Al3B5N6As2 (Pmm2)

The starting structure is that of BN (P6_3/mmc), with 1/4 of the N replaced by As and 3/8 of the B replaced by Al in one ordered arrangement.

rev-vdW-DF2: plane-wave DFT (VASP), gave the structure
r2SCAN+D3(BJ): meta-GGA DFT (VASP), relaxed for itself

Computing times, on virtual CPUs of a shared Intel Xeon server
Method | k-points | One run
rev-vdW-DF2 (VASP) | 11×5×3 | 3.1 min on 6 CPUs
r2SCAN+D3(BJ) (VASP) | 11×5×3 | 98 s on 6 CPUs
MS-B86bl (VASP) | 11×5×3 | 4.1 min on 2 CPUs
One run is the wall time to compute the 16-atom cell from scratch, at fixed geometry with those k-points, plus any analysis of its bands, orbitals and charges, which differs between methods.

A machine-learned potential finds that this structure, once disturbed, distorts and gains at least 265 meV per atom. The density of states is a broadened average over interpolated bands, and can be 20% or more from the value at the Fermi level itself.

Formation energy (eV/atom): rev-vdW-DF2 gives −0.341, r2SCAN+D3(BJ) gives −0.387
Volume per atom (Å³): rev-vdW-DF2 gives 12.93, r2SCAN+D3(BJ) gives 13.05
Density of states within 0.4 eV of E_F (states/eV per atom): rev-vdW-DF2 gives 0.22, r2SCAN+D3(BJ) gives 0.20

It has no band gap in rev-vdW-DF2. The hybrid HSE06+D3(BJ) in the program VASP has no result, as it failed a test of convergence.

The crystal is orthorhombic, Pmm2 (No. 25), with a = 2.822 Å, b = 6.214 Å, c = 11.799 Å. Its sites are B 1d (1/2, 1/2, 0.9468), 1b (0, 1/2, 0.7665), 1d (1/2, 1/2, 0.5870), 1a (0, 0, 0.2155), 1b (0, 1/2, 0.1271); N 1b (0, 1/2, 0.8895), 1c (1/2, 0, 0.8604), 1d (1/2, 1/2, 0.7091), 1a (0, 0, 0.6219), 1d (1/2, 1/2, 0.0714), 1a (0, 0, 0.0982); Al 1c (1/2, 0, 0.0087), 1a (0, 0, 0.7714), 1c (1/2, 0, 0.5339); As 1b (0, 1/2, 0.4628), 1c (1/2, 0, 0.3298).